Ge3SiC (R3m)

The starting structure is that of Ge (Fd-3m), with 1/5 of the Ge replaced by Si and 1/5 of the Ge replaced by C in one ordered arrangement.

Method
PBEsol: plane-wave DFT (VASP), gave the structure
PET-OMat-S: machine-learned potential, relaxed for itself

Computing times, on virtual CPUs of a shared server
Method | k-points | One run
PBEsol (VASP) | 8×8×8 | 3.8 min on 4 CPUs
r2SCAN+rVV10 (VASP) | 8×8×8 | 11 min on 2 CPUs
PET-OMat-S | n/a | under 1 s on 1 CPU
One run is the wall time to compute the 10-atom cell from scratch, at fixed geometry with those k-points, plus any analysis of its bands, orbitals and charges, which differs between methods.

The formation energy's elemental references include diamond-cubic C.

Structure
data_Ge3SiC
_symmetry_space_group_name_H-M 'R3m'
_symmetry_Int_Tables_number 160
_cell_length_a 3.673
_cell_length_b 3.673
_cell_length_c 45.619
_cell_angle_alpha 90
_cell_angle_beta 90
_cell_angle_gamma 120
loop_
_atom_site_label
_atom_site_fract_x
_atom_site_fract_y
_atom_site_fract_z
C1 0 0 0.799
C2 0 0 0.9509
Si1 0 0 0.4016
Si2 0 0 0.1979
Ge1 0 0 0.9943
Ge2 0 0 0.3499
Ge3 0 0 0.7554
Ge4 0 0 0.1452
Ge5 0 0 0.5511
Ge6 0 0 0.6047

Si has 4 Ge at 2.31 to 2.40 Å.

Properties
Property | Method and value
Formation energy (eV/atom) | PBEsol gives 0.464, PET-OMat-S gives 0.458
Volume per atom (Å³) | PBEsol gives 17.76, PET-OMat-S gives 18.30
Bulk modulus (GPa) | PET-OMat-S gives 81

It has no band gap in PBEsol.

Stability
At 0 K, PET-OMat-S finds no imaginary vibration in a supercell of 40 atoms. In PBEsol it is unstable against its elements.